Relaxed structures: Hf2Cr3Mn

A uniaxial stress strained Hf2Cr3Mn along [11-20]. Positive strain is tensile. Indices refer to the conventional cell of the ordered crystal (R-3m). On the cubic axes of the simpler crystal in which Cr and Mn aren't told apart, [11-20] is of the type <110>. The atoms and the rest of the lattice relaxed, so that the only stress is the imposed one.

Hf2Cr3Mn (R-3m), relaxed in vdW-DF3-opt1 (Quantum ESPRESSO):
{"group": "R-3m", "cell": {"a": 4.934, "c": 12.11}, "sites": [["Cr", "9d", 0, 0.5, 0.5], ["Hf", "6c", 0, 0, 0.3746], ["Mn", "3a", 0, 0, 0]]}

Hf2Cr3Mn (R-3m), relaxed in AM05 (VASP):
{"group": "R-3m", "cell": {"a": 4.91, "c": 12.068}, "sites": [["Cr", "9d", 0, 0.5, 0.5], ["Hf", "6c", 0, 0, 0.3746], ["Mn", "3a", 0, 0, 0]]}

Hf2Cr3Mn (R-3m), +1.2% uniaxial strain along [11-20], relaxed in r2SCAN (our DFT code):
{"group": "C2/m", "cell": {"a": 8.556, "b": 5.022, "c": 4.949, "beta": 125.32}, "sites": [["Cr", "2c", 0, 0, 0.5], ["Cr", "4e", 0.25, 0.25, 0], ["Hf", "4i", 0.1259, 0.5, 0.3752], ["Mn", "2a", 0, 0, 0]]}

Hf2Cr3Mn (R-3m), +1.2% uniaxial strain along [11-20], relaxed in PBEsol (our DFT code):
{"group": "C2/m", "cell": {"a": 8.499, "b": 4.986, "c": 4.918, "beta": 125.26}, "sites": [["Cr", "2c", 0, 0, 0.5], ["Cr", "4f", 0.25, 0.25, 0.5], ["Hf", "4i", 0.1259, 0.5, 0.8766], ["Mn", "2a", 0, 0, 0]]}

Hf2Cr3Mn (R-3m), +1.2% uniaxial strain along [11-20], relaxed in AM05 (VASP):
{"group": "C2/m", "cell": {"a": 8.468, "b": 4.969, "c": 4.905, "beta": 125.22}, "sites": [["Cr", "2c", 0, 0, 0.5], ["Cr", "4f", 0.25, 0.25, 0.5], ["Hf", "4i", 0.1259, 0.5, 0.8765], ["Mn", "2a", 0, 0, 0]]}

Hf2Cr3Mn (R-3m), +1.2% uniaxial strain along [11-20], relaxed in r2SCAN+rVV10 (our DFT code):
{"group": "C2/m", "cell": {"a": 8.532, "b": 5.008, "c": 4.935, "beta": 125.32}, "sites": [["Cr", "2c", 0, 0, 0.5], ["Cr", "4e", 0.25, 0.25, 0], ["Hf", "4i", 0.1259, 0.5, 0.3752], ["Mn", "2a", 0, 0, 0]]}

Hf2Cr3Mn (R-3m), +1.2% uniaxial strain along [11-20], relaxed in HSE06 (our DFT code):
{"group": "C2/m", "cell": {"a": 8.485, "b": 5.01, "c": 4.944, "beta": 125.43}, "sites": [["Cr", "2c", 0, 0, 0.5], ["Cr", "4e", 0.25, 0.25, 0], ["Hf", "4i", 0.126, 0.5, 0.3752], ["Mn", "2a", 0, 0, 0]]}

Hf2Cr3Mn (R-3m), +2.4% uniaxial strain along [11-20], relaxed in r2SCAN (our DFT code):
{"group": "C2/m", "cell": {"a": 8.52, "b": 5.081, "c": 4.937, "beta": 125.4}, "sites": [["Cr", "2c", 0, 0, 0.5], ["Cr", "4e", 0.25, 0.25, 0], ["Hf", "4i", 0.1263, 0.5, 0.3758], ["Mn", "2a", 0, 0, 0]]}

Hf2Cr3Mn (R-3m), +2.4% uniaxial strain along [11-20], relaxed in PBEsol (our DFT code):
{"group": "C2/m", "cell": {"a": 8.465, "b": 5.045, "c": 4.903, "beta": 125.32}, "sites": [["Cr", "2c", 0, 0, 0.5], ["Cr", "4f", 0.25, 0.25, 0.5], ["Hf", "4i", 0.1263, 0.5, 0.8768], ["Mn", "2a", 0, 0, 0]]}

Hf2Cr3Mn (R-3m), +2.4% uniaxial strain along [11-20], relaxed in AM05 (VASP):
{"group": "C2/m", "cell": {"a": 8.433, "b": 5.027, "c": 4.89, "beta": 125.27}, "sites": [["Cr", "2c", 0, 0, 0.5], ["Cr", "4f", 0.25, 0.25, 0.5], ["Hf", "4i", 0.1263, 0.5, 0.8768], ["Mn", "2a", 0, 0, 0]]}

Hf2Cr3Mn (R-3m), +2.4% uniaxial strain along [11-20], relaxed in r2SCAN+rVV10 (our DFT code):
{"group": "C2/m", "cell": {"a": 8.496, "b": 5.067, "c": 4.923, "beta": 125.4}, "sites": [["Cr", "2c", 0, 0, 0.5], ["Cr", "4e", 0.25, 0.25, 0], ["Hf", "4i", 0.1263, 0.5, 0.3758], ["Mn", "2a", 0, 0, 0]]}

Hf2Cr3Mn (R-3m), +2.4% uniaxial strain along [11-20], relaxed in HSE06 (our DFT code):
{"group": "C2/m", "cell": {"a": 8.439, "b": 5.069, "c": 4.949, "beta": 125.74}, "sites": [["Cr", "2c", 0, 0, 0.5], ["Cr", "4e", 0.25, 0.25, 0], ["Hf", "4i", 0.1264, 0.5, 0.3759], ["Mn", "2a", 0, 0, 0]]}

Hf2Cr3Mn (R-3m), +3.6% uniaxial strain along [11-20], relaxed in r2SCAN (our DFT code):
{"group": "C2/m", "cell": {"a": 8.485, "b": 5.141, "c": 4.927, "beta": 125.5}, "sites": [["Cr", "2c", 0, 0, 0.5], ["Cr", "4e", 0.25, 0.25, 0], ["Hf", "4i", 0.1267, 0.5, 0.3764], ["Mn", "2a", 0, 0, 0]]}

Hf2Cr3Mn (R-3m), +3.6% uniaxial strain along [11-20], relaxed in PBEsol (our DFT code):
{"group": "C2/m", "cell": {"a": 8.431, "b": 5.104, "c": 4.89, "beta": 125.37}, "sites": [["Cr", "2c", 0, 0, 0.5], ["Cr", "4f", 0.25, 0.25, 0.5], ["Hf", "4i", 0.1267, 0.5, 0.8771], ["Mn", "2a", 0, 0, 0]]}

Hf2Cr3Mn (R-3m), +3.6% uniaxial strain along [11-20], relaxed in vdW-DF3-opt1 (Quantum ESPRESSO):
{"group": "C2/m", "cell": {"a": 8.439, "b": 5.111, "c": 4.896, "beta": 125.37}, "sites": [["Cr", "2c", 0, 0, 0.5], ["Cr", "4f", 0.25, 0.25, 0.5], ["Hf", "4i", 0.1267, 0.5, 0.8771], ["Mn", "2a", 0, 0, 0]]}

Hf2Cr3Mn (R-3m), +3.6% uniaxial strain along [11-20], relaxed in AM05 (VASP):
{"group": "C2/m", "cell": {"a": 8.399, "b": 5.086, "c": 4.876, "beta": 125.32}, "sites": [["Cr", "2c", 0, 0, 0.5], ["Cr", "4f", 0.25, 0.25, 0.5], ["Hf", "4i", 0.1267, 0.5, 0.8771], ["Mn", "2a", 0, 0, 0]]}

Hf2Cr3Mn (R-3m), +3.6% uniaxial strain along [11-20], relaxed in r2SCAN+rVV10 (our DFT code):
{"group": "C2/m", "cell": {"a": 8.461, "b": 5.126, "c": 4.913, "beta": 125.49}, "sites": [["Cr", "2c", 0, 0, 0.5], ["Cr", "4e", 0.25, 0.25, 0], ["Hf", "4i", 0.1266, 0.5, 0.3763], ["Mn", "2a", 0, 0, 0]]}

Hf2Cr3Mn (R-3m), +3.6% uniaxial strain along [11-20], relaxed in HSE06 (our DFT code):
{"group": "C2/m", "cell": {"a": 8.279, "b": 5.129, "c": 5.119, "beta": 127.83}, "sites": [["Cr", "2c", 0, 0, 0.5], ["Cr", "4f", 0.25, 0.25, 0.5], ["Hf", "4i", 0.1285, 0.5, 0.877], ["Mn", "2a", 0, 0, 0]]}

Hf2Cr3Mn (R-3m), +3.6% uniaxial strain along [11-20], other dimensions held, relaxed in r2SCAN (our DFT code):
{"group": "C2/m", "cell": {"a": 8.593, "b": 5.141, "c": 4.961, "beta": 125.25}, "sites": [["Cr", "2c", 0, 0, 0.5], ["Cr", "4e", 0.25, 0.25, 0], ["Hf", "4i", 0.1265, 0.5, 0.3762], ["Mn", "2a", 0, 0, 0]]}

Hf2Cr3Mn (R-3m), +3.6% uniaxial strain along [11-20], other dimensions held, relaxed in PBEsol (our DFT code):
{"group": "C2/m", "cell": {"a": 8.534, "b": 5.104, "c": 4.933, "beta": 125.21}, "sites": [["Cr", "2c", 0, 0, 0.5], ["Cr", "4f", 0.25, 0.25, 0.5], ["Hf", "4i", 0.1266, 0.5, 0.877], ["Mn", "2a", 0, 0, 0]]}

Hf2Cr3Mn (R-3m), +3.6% uniaxial strain along [11-20], other dimensions held, relaxed in AM05 (VASP):
{"group": "C2/m", "cell": {"a": 8.504, "b": 5.086, "c": 4.921, "beta": 125.17}, "sites": [["Cr", "2c", 0, 0, 0.5], ["Cr", "4f", 0.25, 0.25, 0.5], ["Hf", "4i", 0.1266, 0.5, 0.877], ["Mn", "2a", 0, 0, 0]]}

Hf2Cr3Mn (R-3m), +3.6% uniaxial strain along [11-20], other dimensions held, relaxed in r2SCAN+rVV10 (our DFT code):
{"group": "C2/m", "cell": {"a": 8.569, "b": 5.126, "c": 4.948, "beta": 125.25}, "sites": [["Cr", "2c", 0, 0, 0.5], ["Cr", "4e", 0.25, 0.25, 0], ["Hf", "4i", 0.1265, 0.5, 0.3761], ["Mn", "2a", 0, 0, 0]]}

Hf2Cr3Mn (R-3m), +3.6% uniaxial strain along [11-20], other dimensions held, relaxed in HISS (our DFT code):
{"group": "C2/m", "cell": {"a": 8.487, "b": 5.119, "c": 4.91, "beta": 124.84}, "sites": [["Cr", "2c", 0, 0, 0.5], ["Cr", "4e", 0.25, 0.25, 0], ["Hf", "4i", 0.127, 0.5, 0.3767], ["Mn", "2a", 0, 0, 0]]}

Hf2Cr3Mn (R-3m), +3.6% uniaxial strain along [11-20], other dimensions held, relaxed in HSE06 (our DFT code):
{"group": "C2/m", "cell": {"a": 8.539, "b": 5.129, "c": 4.935, "beta": 125.05}, "sites": [["Cr", "2c", 0, 0, 0.5], ["Cr", "4e", 0.25, 0.25, 0], ["Hf", "4i", 0.1268, 0.5, 0.3763], ["Mn", "2a", 0, 0, 0]]}
